Relaxed structures: CsHSO4

In CsHSO4, one O atom in 16 (site 3 of 4) was replaced by F or P. All runs used one cell of 28 atoms, in which the atoms and the lattice relaxed.

CsHSO4 (P21/c), relaxed in PBE (Quantum ESPRESSO):
{"group": "P2_1/c", "cell": {"a": 8.404, "b": 5.988, "c": 11.321, "beta": 120.14}, "sites": [["Cs", "4e", 0.286, 0.2384, 0.6506], ["H", "4e", 0.0338, 0.5087, 0.2839], ["O", "4e", 0.108, 0.548, 0.8685], ["O", "4e", 0.1258, 0.541, 0.3842], ["O", "4e", 0.3047, 0.7494, 0.8023], ["O", "4e", 0.3827, 0.7366, 0.0442], ["S", "4e", 0.2406, 0.7358, 0.9006]]}

F substituting for O (site 3 of 4) in CsHSO4 (P21/c), 1 in 16, spin-polarized, relaxed in PBE (Quantum ESPRESSO):
28
Lattice="0.1212 -6.273 0.1111 -8.5114 0.1756 0.1524 -2.7311 0.2454 -9.7481" pbc="T T T"
O -7.73 -4.968 -8.951
S -5.289 -1.59 -8.741
O -4.553 -0.172 -8.579
O -4.25 -2.614 -8.405
Cs -9.708 -1.163 -8.097
O -6.406 -1.621 -7.8
H -4.333 0.033 -7.61
H -4.031 -3.109 -6.943
O -1.842 -4.451 -6.733
O -3.74 -5.832 -6.018
Cs -7.166 -4.186 -6.03
O -3.924 -3.367 -5.959
S -2.923 -4.613 -5.756
O -8.409 -1.02 -5.267
O -2.536 -4.511 -4.356
S -8.197 -1.034 -3.829
O -7.227 -5.979 -3.446
O -7.299 -2.166 -3.421
Cs -3.943 -1.457 -3.407
O -0.88 -1.147 -3.149
H -7 -5.898 -2.452
H -7.379 -2.464 -2.015
O -4.431 -5.022 -1.642
Cs -1.368 -4.729 -1.269
F -7.438 -2.708 -1.043
O -6.684 -5.771 -0.922
S -5.467 -4.938 -0.582
O -2.909 -1.877 -0.405

P substituting for O (site 3 of 4) in CsHSO4 (P21/c), 1 in 16, spin-polarized, relaxed in PBE (Quantum ESPRESSO):
28
Lattice="0.0369 -6.1684 0.0308 -8.538 0.0532 -0.0155 -2.9374 0.0673 -10.1018" pbc="T T T"
O -8.58 -5.001 -9.52
S -5.439 -1.604 -9.076
O -4.712 -0.171 -8.91
O -4.407 -2.621 -8.7
Cs -9.959 -1.334 -8.26
O -6.573 -1.619 -8.152
H -4.461 0.014 -7.948
H -4.25 -3.076 -7.222
O -2.014 -4.361 -6.87
Cs -7.291 -4.6 -6.637
O -3.955 -5.786 -6.404
O -4.168 -3.329 -6.232
S -3.177 -4.575 -6.009
O -8.785 -1.056 -5.513
O -2.923 -4.547 -4.573
O -7.757 -2.731 -4.122
S -8.356 -1.244 -4.133
O -7.226 -0.339 -3.774
Cs -3.979 -1.363 -3.688
H -7.349 -2.928 -3.186
O -9.427 -1.198 -3.135
H -7.049 -6.078 -2.211
O -4.657 -5.175 -1.701
Cs -1.583 -4.569 -1.466
P -6.445 -2.907 -1.31
O -6.996 -5.899 -1.209
S -5.816 -4.85 -0.857
O -2.808 -1.725 -0.392
